Relaxed structures: Ti2CN

A uniaxial stress strained Ti2CN along [010]. Positive strain is tensile. Indices refer to the conventional cell of the ordered crystal (Pmm2). On the hexagonal axes of the simpler crystal in which C and N aren't told apart, [010] is of the type <11-20>. The atoms and the rest of the lattice relaxed, so that the only stress is the imposed one.

Ti2CN (Pmm2), -0.8% uniaxial strain along [010], relaxed in r2SCAN (VASP):
{"group": "Pmm2", "cell": {"a": 2.683, "b": 2.951, "c": 5.156}, "sites": [["C", "1a", 0, 0, 0.0027], ["N", "1b", 0, 0.5, 0.4978], ["Ti", "1c", 0.5, 0, 0.3333], ["Ti", "1d", 0.5, 0.5, 0.8328]]}

Ti2CN (Pmm2), -0.8% uniaxial strain along [010], relaxed in PBEsol (VASP):
{"group": "Pmm2", "cell": {"a": 2.669, "b": 2.924, "c": 5.111}, "sites": [["C", "1a", 0, 0, 0.003], ["N", "1b", 0, 0.5, 0.4977], ["Ti", "1c", 0.5, 0, 0.3346], ["Ti", "1d", 0.5, 0.5, 0.8314]]}

Ti2CN (Pmm2), -0.8% uniaxial strain along [010], relaxed in PBE (SIESTA):
{"group": "Pmm2", "cell": {"a": 2.698, "b": 2.96, "c": 5.175}, "sites": [["C", "1a", 0, 0, 0.0029], ["N", "1b", 0, 0.5, 0.4978], ["Ti", "1c", 0.5, 0, 0.3333], ["Ti", "1d", 0.5, 0.5, 0.8327]]}

Ti2CN (Pmm2), +0.8% uniaxial strain along [010], relaxed in r2SCAN (VASP):
{"group": "Pmm2", "cell": {"a": 2.678, "b": 2.998, "c": 5.136}, "sites": [["C", "1a", 0, 0, 0.0018], ["N", "1b", 0, 0.5, 0.4978], ["Ti", "1c", 0.5, 0, 0.3341], ["Ti", "1d", 0.5, 0.5, 0.833]]}

Ti2CN (Pmm2), +0.8% uniaxial strain along [010], relaxed in PBEsol (VASP):
{"group": "Pmm2", "cell": {"a": 2.663, "b": 2.971, "c": 5.09}, "sites": [["C", "1a", 0, 0, 0.0018], ["N", "1b", 0, 0.5, 0.4974], ["Ti", "1c", 0.5, 0, 0.3357], ["Ti", "1d", 0.5, 0.5, 0.8318]]}

Ti2CN (Pmm2), +0.8% uniaxial strain along [010], relaxed in PBE (SIESTA):
{"group": "Pmm2", "cell": {"a": 2.693, "b": 3.008, "c": 5.154}, "sites": [["C", "1a", 0, 0, 0.0018], ["N", "1b", 0, 0.5, 0.4976], ["Ti", "1c", 0.5, 0, 0.3344], ["Ti", "1d", 0.5, 0.5, 0.833]]}

Ti2CN (Pmm2), +1.6% uniaxial strain along [010], relaxed in r2SCAN (VASP):
{"group": "Pmm2", "cell": {"a": 2.675, "b": 3.022, "c": 5.126}, "sites": [["C", "1a", 0, 0, 0.0013], ["N", "1b", 0, 0.5, 0.4978], ["Ti", "1c", 0.5, 0, 0.3345], ["Ti", "1d", 0.5, 0.5, 0.833]]}

Ti2CN (Pmm2), +1.6% uniaxial strain along [010], relaxed in PBEsol (VASP):
{"group": "Pmm2", "cell": {"a": 2.66, "b": 2.995, "c": 5.08}, "sites": [["C", "1a", 0, 0, 0.0012], ["N", "1b", 0, 0.5, 0.4974], ["Ti", "1c", 0.5, 0, 0.3362], ["Ti", "1d", 0.5, 0.5, 0.8319]]}

Ti2CN (Pmm2), +1.6% uniaxial strain along [010], relaxed in PBE (SIESTA):
{"group": "Pmm2", "cell": {"a": 2.69, "b": 3.031, "c": 5.143}, "sites": [["C", "1a", 0, 0, 0.0013], ["N", "1b", 0, 0.5, 0.4975], ["Ti", "1c", 0.5, 0, 0.3349], ["Ti", "1d", 0.5, 0.5, 0.833]]}

Ti2CN (Pmm2), +1.6% uniaxial strain along [010], other dimensions held, relaxed in r2SCAN (VASP):
{"group": "Pmm2", "cell": {"a": 2.681, "b": 3.022, "c": 5.146}, "sites": [["C", "1a", 0, 0, 0.0015], ["N", "1b", 0, 0.5, 0.4978], ["Ti", "1c", 0.5, 0, 0.3343], ["Ti", "1d", 0.5, 0.5, 0.833]]}

Ti2CN (Pmm2), +1.6% uniaxial strain along [010], other dimensions held, relaxed in PBEsol (VASP):
{"group": "Pmm2", "cell": {"a": 2.666, "b": 2.995, "c": 5.1}, "sites": [["C", "1a", 0, 0, 0.0015], ["N", "1b", 0, 0.5, 0.4975], ["Ti", "1c", 0.5, 0, 0.336], ["Ti", "1d", 0.5, 0.5, 0.8318]]}

Ti2CN (Pmm2), +1.6% uniaxial strain along [010], other dimensions held, relaxed in PBE (SIESTA):
{"group": "Pmm2", "cell": {"a": 2.695, "b": 3.031, "c": 5.165}, "sites": [["C", "1a", 0, 0, 0.0015], ["N", "1b", 0, 0.5, 0.4975], ["Ti", "1c", 0.5, 0, 0.3346], ["Ti", "1d", 0.5, 0.5, 0.833]]}
